Relaxed structures: Ba2MgB2O6

In Ba2MgB2O6, every Mg atom was replaced by Co, Cu or Cd. Each began in the structure of Ba2MgB2O6, and the atoms and the lattice relaxed within its symmetry.

Ba2MgB2O6 (R-3m), relaxed in r2SCAN (VASP):
{"group": "R-3m", "cell": {"a": 5.351, "c": 16.526}, "sites": [["B", "6c", 0, 0, 0.41], ["Ba", "6c", 0, 0, 0.2237], ["Mg", "3a", 0, 0, 0], ["O", "18h", 0.0337, 0.5169, 0.2575]]}

Ba2MgB2O6 (R-3m), relaxed in WC (GPAW):
{"group": "R-3m", "cell": {"a": 5.347, "c": 16.408}, "sites": [["B", "6c", 0, 0, 0.411], ["Ba", "6c", 0, 0, 0.2234], ["Mg", "3a", 0, 0, 0], ["O", "18h", 0.0331, 0.5166, 0.2566]]}

Ba2MgB2O6 (R-3m), relaxed in SOGGA (VASP):
{"group": "R-3m", "cell": {"a": 5.324, "c": 16.248}, "sites": [["B", "6c", 0, 0, 0.4115], ["Ba", "6c", 0, 0, 0.2237], ["Mg", "3a", 0, 0, 0], ["O", "18h", 0.0316, 0.5158, 0.2562]]}

Ba2MgB2O6 (R-3m), relaxed in vdW-DF-cx (SIESTA):
{"group": "R-3m", "cell": {"a": 5.381, "c": 16.296}, "sites": [["B", "6c", 0, 0, 0.412], ["Ba", "6c", 0, 0, 0.2246], ["Mg", "3a", 0, 0, 0], ["O", "18h", 0.0324, 0.5162, 0.2559]]}

Ba2CoB2O6 (R-3m), spin-polarized, relaxed in PBEsol (VASP):
{"group": "R-3m", "cell": {"a": 5.333, "c": 16.161}, "sites": [["B", "6c", 0, 0, 0.4111], ["Ba", "6c", 0, 0, 0.2238], ["Co", "3a", 0, 0, 0], ["O", "18h", 0.0321, 0.5161, 0.2558]]}

Ba2CoB2O6 (R-3m), spin-polarized, relaxed in SOGGA (VASP):
{"group": "R-3m", "cell": {"a": 5.325, "c": 16.043}, "sites": [["B", "6c", 0, 0, 0.4114], ["Ba", "6c", 0, 0, 0.224], ["Co", "3a", 0, 0, 0], ["O", "18h", 0.0317, 0.5159, 0.2556]]}

Ba2CuB2O6 (R-3m), spin-polarized, unstable to distortion according to a learned potential, relaxed in PBEsol (VASP):
{"group": "R-3m", "cell": {"a": 5.329, "c": 16.28}, "sites": [["B", "6c", 0, 0, 0.4111], ["Ba", "6c", 0, 0, 0.2235], ["Cu", "3a", 0, 0, 0], ["O", "18h", 0.0316, 0.5158, 0.2548]]}

Ba2CuB2O6 (R-3m), spin-polarized, unstable to distortion according to a learned potential, relaxed in SOGGA (VASP):
{"group": "R-3m", "cell": {"a": 5.32, "c": 16.167}, "sites": [["B", "6c", 0, 0, 0.4114], ["Ba", "6c", 0, 0, 0.2237], ["Cu", "3a", 0, 0, 0], ["O", "18h", 0.031, 0.5155, 0.2546]]}

Ba2CdB2O6 (R-3m), unstable to distortion according to a learned potential, relaxed in PBEsol (VASP):
{"group": "R-3m", "cell": {"a": 5.431, "c": 17.271}, "sites": [["B", "6c", 0, 0, 0.4177], ["Ba", "6c", 0, 0, 0.2191], ["Cd", "3a", 0, 0, 0], ["O", "18h", 0.0377, 0.5189, 0.248]]}

Ba2CdB2O6 (R-3m), unstable to distortion according to a learned potential, relaxed in WC (GPAW):
{"group": "R-3m", "cell": {"a": 5.443, "c": 17.233}, "sites": [["B", "6c", 0, 0, 0.4171], ["Ba", "6c", 0, 0, 0.2196], ["Cd", "3a", 0, 0, 0], ["O", "18h", 0.0386, 0.5193, 0.2487]]}

Ba2CdB2O6 (R-3m), unstable to distortion according to a learned potential, relaxed in SOGGA (VASP):
{"group": "R-3m", "cell": {"a": 5.422, "c": 17.185}, "sites": [["B", "6c", 0, 0, 0.418], ["Ba", "6c", 0, 0, 0.2191], ["Cd", "3a", 0, 0, 0], ["O", "18h", 0.0372, 0.5186, 0.2478]]}

Ba2CdB2O6 (R-3m), unstable to distortion according to a learned potential, relaxed in vdW-DF-cx (SIESTA):
{"group": "R-3m", "cell": {"a": 5.482, "c": 17.012}, "sites": [["B", "6c", 0, 0, 0.4181], ["Ba", "6c", 0, 0, 0.2223], ["Cd", "3a", 0, 0, 0], ["O", "18h", 0.0379, 0.519, 0.2479]]}

Ba2CdB2O6 (R-3m), held on the lattice of Ba2MgB2O6, relaxed in r2SCAN (VASP):
{"group": "R-3m", "cell": {"a": 5.351, "c": 16.519}, "sites": [["B", "6c", 0, 0, 0.4184], ["Ba", "6c", 0, 0, 0.2223], ["Cd", "3a", 0, 0, 0], ["O", "18h", 0.0373, 0.5186, 0.2478]]}

Ba2CdB2O6 (R-3m), held on the lattice of Ba2MgB2O6, relaxed in PBEsol (VASP):
{"group": "R-3m", "cell": {"a": 5.331, "c": 16.343}, "sites": [["B", "6c", 0, 0, 0.4192], ["Ba", "6c", 0, 0, 0.2222], ["Cd", "3a", 0, 0, 0], ["O", "18h", 0.0353, 0.5176, 0.2468]]}

Ba2CdB2O6 (R-3m), held on the lattice of Ba2MgB2O6, relaxed in SOGGA (VASP):
{"group": "R-3m", "cell": {"a": 5.324, "c": 16.25}, "sites": [["B", "6c", 0, 0, 0.4195], ["Ba", "6c", 0, 0, 0.2225], ["Cd", "3a", 0, 0, 0], ["O", "18h", 0.0349, 0.5174, 0.2466]]}
